Relaxed structures: Ti3NiS6

In Ti3NiS6, every Ni atom was replaced by V, Mn, Fe or Co. Each began in the structure of Ti3NiS6, and the atoms and the lattice relaxed within its symmetry.

Ti3NiS6 (R-3), relaxed in PBEsol (VASP):
{"group": "R-3", "cell": {"a": 5.763, "c": 16.695}, "sites": [["Ni", "3b", 0, 0, 0.5], ["S", "18f", 0.0002, 0.3352, 0.7539], ["Ti", "3a", 0, 0, 0], ["Ti", "6c", 0, 0, 0.3304]]}

Ti3VS6 (R-3), spin-polarized, relaxed in PBEsol (VASP):
{"group": "R-3", "cell": {"a": 5.795, "c": 17.028}, "sites": [["S", "18f", 0.0003, 0.6681, 0.9137], ["Ti", "3a", 0, 0, 0], ["Ti", "6c", 0, 0, 0.3321], ["V", "3b", 0, 0, 0.5]]}

Ti3FeS6 (R-3), relaxed in PBEsol (VASP):
{"group": "R-3", "cell": {"a": 5.715, "c": 16.426}, "sites": [["Fe", "3b", 0, 0, 0.5], ["S", "18f", 0.0022, 0.6718, 0.5766], ["Ti", "3a", 0, 0, 0], ["Ti", "6c", 0, 0, 0.3302]]}

Ti3CoS6 (R-3), relaxed in PBEsol (VASP):
{"group": "R-3", "cell": {"a": 5.726, "c": 16.475}, "sites": [["Co", "3b", 0, 0, 0.5], ["S", "18f", 0.002, 0.3378, 0.2441], ["Ti", "3a", 0, 0, 0], ["Ti", "6c", 0, 0, 0.33]]}
